Crystal record: AlSbSe4 (P2/m)

This crystal was modelled from AlTaS4 (P2/m) by replacing S by Se, then replacing Ta by Sb.

VASP relaxed the cell in rev-vdW-DF2, with PBE PAW potentials (Al, Se, Sb), a 500 eV cutoff, Gaussian smearing of 0.1 eV. That geometry also served for the hybrid HSE06+D3(BJ) (VASP). A copy was also relaxed with r2SCAN+D3(BJ) (VASP).

Computing times, on virtual CPUs of a shared Intel Xeon server
Method | k-points | One run
rev-vdW-DF2 (VASP) | 7×11×6 | 2.2 min on 2 CPUs
v2-sregTM (VASP) | 7×11×6 | 4.5 min on 1 CPU
r2SCAN+D3(BJ) (VASP) | 7×11×6 | 4.1 min on 2 CPUs
HSE06+D3(BJ) (VASP) | 6×10×6 | 26 min on 16 CPUs
RPA@r2SCAN (VASP) | n/a | 2 h on 16 CPUs
One run is the wall time to compute the 6-atom cell from scratch, at fixed geometry with those k-points, plus any analysis of its bands, orbitals and charges, which differs between methods. HSE06+D3(BJ) (VASP) takes its exact exchange from every second k-point along each axis. The RPA's time for a cell covers about twenty starts of its program, on the primitive cell and several k-meshes, which count as one run.

HSE06+D3(BJ) tends to make a metal's bands too wide and its moments too large, so a GGA is often nearer to measurement. The density of states is a broadened average over interpolated bands, and can be 20% or more from the value at the Fermi level itself.

{"space_group": "P2/m (No. 10)", "abc_angstrom": [6.345, 3.75, 6.517], "angles": [90, 111.12, 90], "sites": [["Al", "1a", 0, 0, 0], ["Se", "2m", 0.7321, 0, 0.2196], ["Se", "2n", 0.2505, 0.5, 0.2399], ["Sb", "1f", 0, 0.5, 0.5]]}

Method | Formation energy (eV/atom) | Volume per atom (Å³) | Density of states at E_F (states/eV per atom)
rev-vdW-DF2 | −0.393 | 24.11 | 0.44
HSE06+D3(BJ) | n/a | n/a | 0.26
r2SCAN+D3(BJ) | −0.471 | 24.31 | 0.43

It has no band gap in rev-vdW-DF2, and the states at the Fermi level are mainly Se p. It has none in HSE06+D3(BJ) either.

The RPA's numerical error is about 5 meV per atom in a crystal with a clear gap and 15 in one without, or at times three times that, so it doesn't resolve smaller differences. In RPA@r2SCAN (VASP), at the rev-vdW-DF2 geometry and so with some strain energy, this crystal's formation energy from the elements is −0.458 eV/atom.